Crystal record: RbIrSe2 (R-3m)

This crystal was built from KIrSe2 (R-3m) by replacing K by Rb.

The geometry is from r2SCAN (VASP, 450 eV cutoff) under symmetry constraints. Values from the hybrid HSE06 (VASP) follow a separate relaxation.

Computing times, on virtual CPUs of a shared Intel Xeon server
Method | k-points | One run
r2SCAN (VASP) | 8×8×8 | 77 s on 1 CPU
HLE17 (VASP) | 8×8×8 | 2.1 min on 1 CPU
r2SCAN+rVV10 (VASP) | 8×8×8 | 2.7 min on 1 CPU
RS-DDH (VASP) | 5×5×5 | 5.2 min on 4 CPUs
HSE06 (VASP) | 4×4×4 | 2.6 min on 8 CPUs
One run is the wall time to compute the 4-atom cell from scratch, at fixed geometry with those k-points, plus any analysis of its bands, orbitals and charges, which differs between methods. One run of RS-DDH (VASP) leaves out the run for its permittivity. Semilocal runs correct the energies, forces and stresses of HSE06 (VASP) for a coarse k-mesh, and a single run's time leaves them out.

Spin-orbit coupling is left out of the gap, though the crystal holds Ir. A mobility here is the drift mobility that phonons alone allow, with no impurities, defects or alloy disorder; a Hall mobility can be 0.6 to 2 times that. It is from the Boltzmann equation at the r2SCAN geometry, with bands fitted to a separate HSE06 run and spin–orbit coupling added. The phonons and couplings are PBEsol's, as the program for them takes no meta-GGA. The phonons are adjusted to match the speeds of sound and zone-centre vibrations of r2SCAN (VASP), and PBEsol's permittivity is lowered by a rule tuned to measured ones. In tests with r2SCAN the mobility was 0.7 to 1.2 times the highest measured one for the purest crystals (Si, Ge, GaAs and InP). Across 33 crystals this ratio was typically 1.3, as it was with PBEsol, and between 0.8 and 5 in four cases out of five. A change of under about 10% can be numerical. The HSE06 k-mesh is coarse, which can put its gap about 0.05 eV off.

Property | r2SCAN | HSE06
Band gap (eV) | 1.21 | 1.94
Formation energy (eV/atom) | −0.746 | −0.783
Volume per atom (Å³) | 24.15 | 23.99
Electron mobility at 300 K (mean over directions), in cm²/(V s) | 208 | n/a

In r2SCAN the gap is indirect; the valence edge is mainly Ir d and Se p; the conduction edge is mainly Ir d. Local-orbital BLYP in the program SIESTA disagrees on the volume per atom, giving 26.28 Å³.

At 0 K, r2SCAN finds no imaginary vibration at the zone centre.

The crystal is trigonal (R-3m). Its primitive cell in extended XYZ format, in Å:
4
Lattice="-3.9017 0 0 1.9508 -3.379 0 1.9508 1.1263 7.3278" pbc="T T T"
Rb 0 0 0
Se 0 0 4.843
Se 0 -2.253 2.484
Ir 1.951 -1.126 3.664